Relaxed structures: InAl2BN4

In InAl2BN4, every N atom was replaced by P, As or Sb. Each began in the structure of InAl2BN4, and the atoms and the lattice relaxed within its symmetry.

InAl2BN4 (P3m1), unstable to distortion according to a learned potential, relaxed in r2SCAN (VASP):
{"group": "P3m1", "cell": {"a": 3.101, "c": 10.14}, "sites": [["Al", "1c", "2/3", "1/3", 0.277], ["Al", "1c", "2/3", "1/3", 0.7208], ["B", "1b", "1/3", "2/3", 0.5158], ["In", "1b", "1/3", "2/3", 0.0029], ["N", "1b", "1/3", "2/3", 0.2158], ["N", "1b", "1/3", "2/3", 0.6625], ["N", "1c", "2/3", "1/3", 0.4627], ["N", "1c", "2/3", "1/3", 0.9024]]}

InAl2BN4 (P3m1), unstable to distortion according to a learned potential, relaxed in PBEsol (VASP):
{"group": "P3m1", "cell": {"a": 3.095, "c": 10.152}, "sites": [["Al", "1c", "2/3", "1/3", 0.2769], ["Al", "1c", "2/3", "1/3", 0.7212], ["B", "1b", "1/3", "2/3", 0.5149], ["In", "1b", "1/3", "2/3", 0.0036], ["N", "1b", "1/3", "2/3", 0.2153], ["N", "1b", "1/3", "2/3", 0.6619], ["N", "1c", "2/3", "1/3", 0.4632], ["N", "1c", "2/3", "1/3", 0.9031]]}

InAl2BN4 (P3m1), unstable to distortion according to a learned potential, relaxed in LDA (CP2K):
{"group": "P3m1", "cell": {"a": 3.068, "c": 10.098}, "sites": [["Al", "1c", "2/3", "1/3", 0.2772], ["Al", "1c", "2/3", "1/3", 0.7211], ["B", "1b", "1/3", "2/3", 0.5144], ["In", "1b", "1/3", "2/3", 0.0043], ["N", "1b", "1/3", "2/3", 0.2159], ["N", "1b", "1/3", "2/3", 0.6619], ["N", "1c", "2/3", "1/3", 0.4628], ["N", "1c", "2/3", "1/3", 0.9023]]}

InAl2BP4 (P3m1), relaxed in r2SCAN (VASP):
{"group": "P3m1", "cell": {"a": 3.774, "c": 12.681}, "sites": [["Al", "1c", "2/3", "1/3", 0.2701], ["Al", "1c", "2/3", "1/3", 0.7327], ["B", "1b", "1/3", "2/3", 0.5083], ["In", "1b", "1/3", "2/3", 0.0051], ["P", "1b", "1/3", "2/3", 0.2041], ["P", "1b", "1/3", "2/3", 0.665], ["P", "1c", "2/3", "1/3", 0.4578], ["P", "1c", "2/3", "1/3", 0.9168]]}

InAl2BP4 (P3m1), relaxed in PBEsol (VASP):
{"group": "P3m1", "cell": {"a": 3.756, "c": 12.676}, "sites": [["Al", "1c", "2/3", "1/3", 0.2709], ["Al", "1c", "2/3", "1/3", 0.7326], ["B", "1b", "1/3", "2/3", 0.5074], ["In", "1b", "1/3", "2/3", 0.0058], ["P", "1b", "1/3", "2/3", 0.2037], ["P", "1b", "1/3", "2/3", 0.6638], ["P", "1c", "2/3", "1/3", 0.4589], ["P", "1c", "2/3", "1/3", 0.9169]]}

InAl2BP4 (P3m1), relaxed in LDA (CP2K):
{"group": "P3m1", "cell": {"a": 3.73, "c": 12.587}, "sites": [["Al", "1c", "2/3", "1/3", 0.2707], ["Al", "1c", "2/3", "1/3", 0.7324], ["B", "1b", "1/3", "2/3", 0.5075], ["In", "1b", "1/3", "2/3", 0.0059], ["P", "1b", "1/3", "2/3", 0.2041], ["P", "1b", "1/3", "2/3", 0.6642], ["P", "1c", "2/3", "1/3", 0.4585], ["P", "1c", "2/3", "1/3", 0.9166]]}

InAl2BAs4 (P3m1), relaxed in r2SCAN (VASP):
{"group": "P3m1", "cell": {"a": 3.928, "c": 13.16}, "sites": [["Al", "1c", "2/3", "1/3", 0.2688], ["Al", "1c", "2/3", "1/3", 0.7333], ["As", "1b", "1/3", "2/3", 0.2036], ["As", "1b", "1/3", "2/3", 0.6669], ["As", "1c", "2/3", "1/3", 0.4569], ["As", "1c", "2/3", "1/3", 0.9179], ["B", "1b", "1/3", "2/3", 0.5076], ["In", "1b", "1/3", "2/3", 0.0049]]}

InAl2BAs4 (P3m1), relaxed in PBEsol (VASP):
{"group": "P3m1", "cell": {"a": 3.914, "c": 13.165}, "sites": [["Al", "1c", "2/3", "1/3", 0.2695], ["Al", "1c", "2/3", "1/3", 0.7333], ["As", "1b", "1/3", "2/3", 0.2032], ["As", "1b", "1/3", "2/3", 0.6658], ["As", "1c", "2/3", "1/3", 0.4579], ["As", "1c", "2/3", "1/3", 0.918], ["B", "1b", "1/3", "2/3", 0.5068], ["In", "1b", "1/3", "2/3", 0.0055]]}

InAl2BAs4 (P3m1), relaxed in LDA (CP2K):
{"group": "P3m1", "cell": {"a": 3.884, "c": 13.045}, "sites": [["Al", "1c", "2/3", "1/3", 0.2695], ["Al", "1c", "2/3", "1/3", 0.7328], ["As", "1b", "1/3", "2/3", 0.2038], ["As", "1b", "1/3", "2/3", 0.6661], ["As", "1c", "2/3", "1/3", 0.4578], ["As", "1c", "2/3", "1/3", 0.9177], ["B", "1b", "1/3", "2/3", 0.5068], ["In", "1b", "1/3", "2/3", 0.0056]]}

InAl2BSb4 (P3m1), relaxed in r2SCAN (VASP):
{"group": "P3m1", "cell": {"a": 4.262, "c": 14.284}, "sites": [["Al", "1c", "2/3", "1/3", 0.2676], ["Al", "1c", "2/3", "1/3", 0.7353], ["B", "1b", "1/3", "2/3", 0.5054], ["In", "1b", "1/3", "2/3", 0.005], ["Sb", "1b", "1/3", "2/3", 0.2015], ["Sb", "1b", "1/3", "2/3", 0.6679], ["Sb", "1c", "2/3", "1/3", 0.4563], ["Sb", "1c", "2/3", "1/3", 0.9211]]}

InAl2BSb4 (P3m1), relaxed in PBEsol (VASP):
{"group": "P3m1", "cell": {"a": 4.235, "c": 14.24}, "sites": [["Al", "1c", "2/3", "1/3", 0.269], ["Al", "1c", "2/3", "1/3", 0.7346], ["B", "1b", "1/3", "2/3", 0.5041], ["In", "1b", "1/3", "2/3", 0.0059], ["Sb", "1b", "1/3", "2/3", 0.2015], ["Sb", "1b", "1/3", "2/3", 0.6663], ["Sb", "1c", "2/3", "1/3", 0.4578], ["Sb", "1c", "2/3", "1/3", 0.9207]]}

InAl2BSb4 (P3m1), relaxed in LDA (CP2K):
{"group": "P3m1", "cell": {"a": 4.195, "c": 14.101}, "sites": [["Al", "1c", "2/3", "1/3", 0.2685], ["Al", "1c", "2/3", "1/3", 0.7346], ["B", "1b", "1/3", "2/3", 0.5048], ["In", "1b", "1/3", "2/3", 0.0058], ["Sb", "1b", "1/3", "2/3", 0.2019], ["Sb", "1b", "1/3", "2/3", 0.667], ["Sb", "1c", "2/3", "1/3", 0.4568], ["Sb", "1c", "2/3", "1/3", 0.9206]]}
